Relaxed structures: ScAlNb2O8

In ScAlNb2O8, every Al atom was replaced by V or Ga. Each began in the structure of ScAlNb2O8, and the atoms and the lattice relaxed within its symmetry.

ScVNb2O8 (C222), spin-polarized, relaxed in PBEsol (VASP):
{"group": "C222", "cell": {"a": 5.522, "b": 9.797, "c": 5.523}, "sites": [["Nb", "4k", 0.25, 0.25, 0.7493], ["O", "4g", 0, 0.2834, 0], ["O", "4h", 0, 0.2084, 0.5], ["O", "8l", 0.2447, 0.0475, 0.7394], ["Sc", "2b", 0, 0.5, 0], ["V", "2d", 0, 0, 0.5]]}

ScGaNb2O8 (C222), relaxed in PBEsol (VASP):
{"group": "C222", "cell": {"a": 5.441, "b": 10.286, "c": 5.438}, "sites": [["Ga", "2d", 0, 0, 0.5], ["Nb", "4k", 0.25, 0.25, 0.7474], ["O", "4g", 0, 0.2919, 0], ["O", "4h", 0, 0.2217, 0.5], ["O", "8l", 0.2382, 0.0556, 0.7402], ["Sc", "2b", 0, 0.5, 0]]}

ScVNb2O8 (C222), held on the lattice of ScAlNb2O8, spin-polarized, relaxed in r2SCAN (VASP):
{"group": "C222", "cell": {"a": 5.469, "b": 9.846, "c": 5.481}, "sites": [["Nb", "4k", 0.25, 0.25, 0.7486], ["O", "4g", 0, 0.2825, 0], ["O", "4h", 0, 0.2105, 0.5], ["O", "8l", 0.2473, 0.0496, 0.7415], ["Sc", "2b", 0, 0.5, 0], ["V", "2d", 0, 0, 0.5]]}

ScVNb2O8 (C222), held on the lattice of ScAlNb2O8, spin-polarized, relaxed in PBEsol (VASP):
{"group": "C222", "cell": {"a": 5.46, "b": 9.825, "c": 5.47}, "sites": [["Nb", "4k", 0.25, 0.25, 0.7492], ["O", "4g", 0, 0.2843, 0], ["O", "4h", 0, 0.2074, 0.5], ["O", "8l", 0.2447, 0.0477, 0.7394], ["Sc", "2b", 0, 0.5, 0], ["V", "2d", 0, 0, 0.5]]}
